Orthorhombic Ca2Au4ZnGaIn2 from first principles

This crystal was derived from BaAu2ZnIn (I-4m2) by replacing 50% of the Zn by Ga in an ordered pattern, then replacing Ba by Ca.

We optimised the atoms and lattice with plane-wave PBEsol, keeping the symmetry. For comparison we relaxed it with the hybrid HSE06, the machine-learned potential MACE-MPA-0 and r2SCAN.

Computing times, on virtual CPUs of a shared AMD EPYC server
Method | k-points | One run
PBEsol | 6×5×6 | 77 s on 1 CPU
r2SCAN | 6×5×6 | 78 s on 1 CPU
HSE06 | 6×5×6 | 80 s on 8 CPUs
HISS | 6×5×6 | 81 s on 8 CPUs
MACE-MPA-0 | n/a | under 1 s on 1 CPU
One run is the wall time to compute the 10-atom cell from scratch, at fixed geometry with those k-points, plus any analysis of its bands, orbitals and charges, which differs between methods.

HSE06 tends to make a metal's bands too wide and its moments too large, so a GGA is often nearer to measurement. The density of states is a broadened average over interpolated bands, and can be 20% or more from the value at the Fermi level itself.

The crystal is orthorhombic (C222). Its primitive cell in extended XYZ format, in Å:
10
Lattice="2.7922 -5.1252 0 0 0 -5.8866 4.0828 5.5475 0" pbc="T T T"
Ga 2.041 2.774 -1.472
Zn 3.438 0.211 -4.415
In 3.438 0.211 -1.472
In 2.041 2.774 -4.415
Ca 0 0 -5.869
Ca 1.396 -2.563 -2.961
Au 2.581 -1.937 -0.014
Au 1.168 0.656 -2.929
Au 5.707 -0.234 -2.929
Au 4.294 2.359 -0.014

Method | Formation energy (eV/atom) | Volume per atom (Å³) | Density of states at E_F (states/eV per atom) | Highest phonon at Γ (cm⁻¹)
PBEsol | −0.495 | 21.44 | 0.46 | 188
HSE06 | −0.496 | 22.29 | 0.39 | n/a
MACE-MPA-0 | −0.503 | 22.63 | n/a | 165
r2SCAN | −0.545 | 21.90 | 0.45 | 183

It has no band gap in PBEsol. It has none in HSE06 or HISS either.

At 0 K, PBEsol finds almost no stiffness against one strain.